Computed properties of Ti2SiO (R3m)

This crystal was derived from Ti2CO (R3m) by replacing C by Si.

Our DFT code relaxed the cell in r2SCAN, with our DFT code's soft PAW datasets, plane waves to 500 eV, Gaussian smearing of 0.1 eV. That geometry also served for RPA@r2SCAN (VASP). A copy was also relaxed with the hybrid HSE06 (our DFT code).

Computing times, on virtual CPUs of a shared AMD EPYC server
Method | k-points | One run
r2SCAN (our DFT code) | 15×15×15 | 76 s on 1 CPU
r2SCAN (VASP) | 15×15×15 | not given
r2SCAN+D3(BJ) (our DFT code) | 15×15×15 | 35 s on 1 CPU
HSE06 (our DFT code) | 12×12×12 | 36 s on 6 CPUs
HSE12 (our DFT code) | 12×12×12 | 38 s on 6 CPUs
RPA@r2SCAN (VASP) | n/a | not given
PBEsol+DMFT (w2dynamics) | 16×16×16 | not given
One run is the wall time to compute the 4-atom cell from scratch, at fixed geometry with those k-points, plus any analysis of its bands, orbitals and charges, which differs between methods. The RPA's time for a cell covers about twenty starts of its program, on the primitive cell and several k-meshes, which count as one run. DMFT's k-points and times are for primitive cells, which can have fewer atoms, and one run covers its bands and all the iterations of its loop.

The cell's proportions changed by 42% as it relaxed. The RPA's numerical error is about 5 meV per atom in a crystal with a clear gap and 15 in one without, or at times three times that, so it doesn't resolve smaller differences. HSE06 tends to make a metal's bands too wide and its moments too large, so a GGA is often nearer to measurement. The density of states is a broadened average over interpolated bands, and can be 20% or more from the value at the Fermi level itself.

The crystal is trigonal (R3m). Its primitive cell in POSCAR format:
Ti2SiO
1.0
1.4084 2.4394 0
-1.4084 2.4394 0
0 -1.6263 7.0958
Si O Ti
1 1 2
Direct
0.4085 0.4085 0.2256
0.2412 0.2412 0.7236
0.974 0.974 0.9218
0.8416 0.8416 0.5248

Property | Method and value
Formation energy (eV/atom) | r2SCAN gives −1.478, HSE06 gives −1.410, RPA@r2SCAN gives −1.410
Volume per atom (Å³) | r2SCAN gives 12.19, HSE06 gives 12.07
Density of states at E_F (states/eV per atom) | r2SCAN gives 0.64, HSE06 gives 0.42
Highest phonon at Γ (cm⁻¹) | r2SCAN gives 504, HSE06 gives 517

It has no band gap in r2SCAN, and the states at the Fermi level are mainly Ti d. It has none in HSE06 or HSE12 either. The machine-learned potential MACE-MPA-0 disagrees on the highest TO phonon at Γ, giving 347 cm⁻¹. Dynamical mean-field theory (PBEsol+DMFT in w2dynamics; U = 4.6 eV and J = 0.57 eV on Ti d; a static U of 8 eV on O p) describes the paramagnet at 600 K. Such results depend on U and J, and some true Mott insulators stay metals. The paramagnet is a Fermi liquid. It has a mass enhancement of 1.2 and no large unscreened d moment.

At 0 K, r2SCAN finds no imaginary vibration at the zone centre, though the machine-learned potential MACE-MPA-0 finds it unstable, with imaginary vibration in a supercell of 16 atoms (down to 124i cm⁻¹).